Relaxed structures: MnFeAl

Films of MnFeAl were cut with (100) or (110) faces. Each has the bulk's composition, and bare surfaces. The in-plane lattice was held at the bulk's, and all atoms relaxed.

The (100) surface of MnFeAl (I4mm), 9.3 Å film, spin-polarized, relaxed in PBEsol (doubtful):
21
Lattice="9.4932 0 0 0 2.6535 0 0 0 20.9677" pbc="T T F"
Al 7.914 1.327 6.444
Fe 1.042 1.327 6.459
Mn 4.925 1.327 6.461
Al 2.948 0 7.535
Fe 6.325 0 7.802
Mn 0.007 0 7.956
Mn 4.733 1.327 8.956
Fe 1.527 1.327 9.167
Al 7.759 1.327 9.228
Mn 0.118 0 10.484
Al 3.183 0 10.484
Fe 5.958 0 10.484
Al 7.759 1.327 11.739
Fe 1.527 1.327 11.801
Mn 4.733 1.327 12.012
Mn 0.007 0 13.012
Fe 6.325 0 13.166
Al 2.948 0 13.433
Fe 1.042 1.327 14.509
Mn 4.925 1.327 14.507
Al 7.914 1.327 14.523

The (110) surface of MnFeAl (I4mm), 9.4 Å film, spin-polarized, relaxed in PBEsol (doubtful):
15
Lattice="5.104 0.0054 0 -1.3832 3.4884 0 0 0 20.512" pbc="T T F"
Al 1.589 0.63 6.248
Mn 4.266 1.692 6.532
Fe 2.532 3.022 6.552
Al 0.877 2.366 8.29
Fe 3.094 1.227 8.399
Mn 3.701 3.486 8.389
Al 1.572 0.623 10.256
Mn 4.409 1.748 10.256
Fe 2.389 2.966 10.256
Fe 3.094 1.227 12.113
Mn 3.701 3.486 12.123
Al 0.877 2.366 12.222
Mn 4.266 1.692 13.98
Fe 2.532 3.022 13.96
Al 1.589 0.63 14.264
